Cubic Ca6Mg2O from first principles

The starting structure is a calculated one from the Alexandria database (agm005776780).

r2SCAN: meta-GGA DFT (our DFT code), gave the structure
HSE06: hybrid DFT (our DFT code), at the r2SCAN geometry
PBEsol: plane-wave DFT (our DFT code), relaxed for itself
MACE-MPA-0: machine-learned potential, relaxed for itself

Computing times, on virtual CPUs of a shared AMD EPYC server
Method | k-points | One run
r2SCAN (our DFT code) | 6×6×6 | 45 s on 1 CPU
r2SCAN (VASP) | 6×6×6 | not given
PBEsol (our DFT code) | 6×6×6 | 22 s on 1 CPU
mBEEF (VASP) | 6×6×6 | not given
r2SCAN (our DFT code, second run) | 6×6×6 | 21 s on 1 CPU
HSE06 (our DFT code) | 6×6×6 | 49 s on 8 CPUs
HISS (our DFT code) | 6×6×6 | 44 s on 8 CPUs
MACE-MPA-0 | n/a | under 1 s on 1 CPU
One run is the wall time to compute the 9-atom cell from scratch, at fixed geometry with those k-points, plus any analysis of its bands, orbitals and charges, which differs between methods.

HSE06 tends to make a metal's bands too wide and its moments too large, so a GGA is often nearer to measurement. The density of states is a broadened average over interpolated bands, and can be 20% or more from the value at the Fermi level itself.

Formation energy (eV/atom): r2SCAN gives −0.693, PBEsol gives −0.660, MACE-MPA-0 gives −0.653
Volume per atom (Å³): r2SCAN gives 29.85, PBEsol gives 28.89, MACE-MPA-0 gives 30.46
Bulk modulus (GPa): PBEsol gives 30, MACE-MPA-0 gives 28
Density of states at E_F (states/eV per atom): r2SCAN gives 0.72, HSE06 gives 0.55, PBEsol gives 0.85
Highest phonon at Γ (cm⁻¹): PBEsol gives 251, MACE-MPA-0 gives 239

It has no band gap in r2SCAN. It has none in HSE06 or HISS either.

At 0 K, PBEsol finds no imaginary vibration at the zone centre.

data_Ca6Mg2O
_symmetry_space_group_name_H-M 'Fm-3m'
_symmetry_Int_Tables_number 225
_cell_length_a 10.242
_cell_length_b 10.242
_cell_length_c 10.242
_cell_angle_alpha 90
_cell_angle_beta 90
_cell_angle_gamma 90
loop_
_atom_site_label
_atom_site_fract_x
_atom_site_fract_y
_atom_site_fract_z
O1 0 0 0
Mg1 0.25 0.25 0.25
Ca1 0 0 0.2403